Relaxed structures: LiCl

In strained LiCl, one Li atom in 27 was replaced by Zn or Cd. All runs used one cell of 54 atoms, in which the atoms and the lattice normal to the strained plane relaxed.

LiCl (Immm), under +1.5% of biaxial strain in the (110) plane, relaxed in PBEsol:
{"group": "Immm", "cell": {"a": 3.554, "b": 3.632, "c": 5.137}, "sites": [["Cl", "2c", 0, 0, 0.5], ["Li", "2a", 0, 0, 0]]}

Zn substituting for Li in LiCl (Immm), under +1.5% of biaxial strain in the (110) plane, 1 in 27, spin-polarized, relaxed in PBEsol:
{"group": "Immm", "cell": {"a": 10.747, "b": 10.897, "c": 15.41}, "sites": [["Cl", "2c", 0, 0, 0.5], ["Cl", "4f", 0.1667, 0.5, 0], ["Cl", "4h", 0, 0.3334, 0.5], ["Cl", "4i", 0, 0, 0.1746], ["Cl", "8l", 0, 0.3333, 0.1667], ["Cl", "8m", 0.167, 0.5, 0.3336], ["Cl", "8n", 0.1743, 0.175, 0], ["Cl", "16o", 0.1667, 0.1667, 0.3333], ["Li", "4e", 0.165, 0.5, 0.5], ["Li", "4g", 0, 0.3353, 0], ["Li", "4i", 0, 0, 0.3351], ["Li", "8l", 0, 0.3331, 0.3336], ["Li", "8m", 0.1669, 0.5, 0.1666], ["Li", "8n", 0.1646, 0.1644, 0.5], ["Li", "16o", 0.1675, 0.1677, 0.1677], ["Zn", "2a", 0, 0, 0]]}

Zn substituting for Li in LiCl (Immm), under +1.5% of biaxial strain in the (110) plane, 1 in 27, spin-polarized, relaxed in r2SCAN+rVV10:
{"group": "Immm", "cell": {"a": 10.805, "b": 10.897, "c": 15.41}, "sites": [["Cl", "2c", 0, 0, 0.5], ["Cl", "4f", 0.1667, 0.5, 0], ["Cl", "4h", 0, 0.3333, 0.5], ["Cl", "4i", 0, 0, 0.1751], ["Cl", "8l", 0, 0.3332, 0.1667], ["Cl", "8m", 0.1671, 0.5, 0.3336], ["Cl", "8n", 0.1746, 0.1753, 0], ["Cl", "16o", 0.1667, 0.1667, 0.3333], ["Li", "4e", 0.1648, 0.5, 0.5], ["Li", "4g", 0, 0.3354, 0], ["Li", "4i", 0, 0, 0.335], ["Li", "8l", 0, 0.333, 0.3336], ["Li", "8m", 0.167, 0.5, 0.1665], ["Li", "8n", 0.1647, 0.1646, 0.5], ["Li", "16o", 0.1676, 0.1677, 0.1677], ["Zn", "2a", 0, 0, 0]]}

Cd substituting for Li in LiCl (Immm), under +1.5% of biaxial strain in the (110) plane, 1 in 27, spin-polarized, relaxed in PBEsol:
{"group": "Immm", "cell": {"a": 10.827, "b": 10.897, "c": 15.41}, "sites": [["Cd", "2a", 0, 0, 0], ["Cl", "2c", 0, 0, 0.5], ["Cl", "4f", 0.1667, 0.5, 0], ["Cl", "4h", 0, 0.3333, 0.5], ["Cl", "4i", 0, 0, 0.1806], ["Cl", "8l", 0, 0.333, 0.1666], ["Cl", "8m", 0.1671, 0.5, 0.3336], ["Cl", "8n", 0.1805, 0.1809, 0], ["Cl", "16o", 0.1667, 0.1666, 0.3333], ["Li", "4e", 0.163, 0.5, 0.5], ["Li", "4g", 0, 0.337, 0], ["Li", "4i", 0, 0, 0.3367], ["Li", "8l", 0, 0.3329, 0.3336], ["Li", "8m", 0.167, 0.5, 0.1666], ["Li", "8n", 0.1631, 0.1629, 0.5], ["Li", "16o", 0.1684, 0.1685, 0.1686]]}

Cd substituting for Li in LiCl (Immm), under +1.5% of biaxial strain in the (110) plane, 1 in 27, spin-polarized, relaxed in r2SCAN+rVV10:
{"group": "Immm", "cell": {"a": 10.888, "b": 10.897, "c": 15.41}, "sites": [["Cd", "2a", 0, 0, 0], ["Cl", "2c", 0, 0, 0.5], ["Cl", "4f", 0.1667, 0.5, 0], ["Cl", "4h", 0, 0.3333, 0.5], ["Cl", "4i", 0, 0, 0.181], ["Cl", "8l", 0, 0.3329, 0.1665], ["Cl", "8m", 0.1671, 0.5, 0.3336], ["Cl", "8n", 0.1809, 0.181, 0], ["Cl", "16o", 0.1667, 0.1667, 0.3333], ["Li", "4e", 0.1629, 0.5, 0.5], ["Li", "4g", 0, 0.3371, 0], ["Li", "4i", 0, 0, 0.3368], ["Li", "8l", 0, 0.3328, 0.3336], ["Li", "8m", 0.1672, 0.5, 0.1664], ["Li", "8n", 0.1631, 0.1631, 0.5], ["Li", "16o", 0.1685, 0.1685, 0.1686]]}
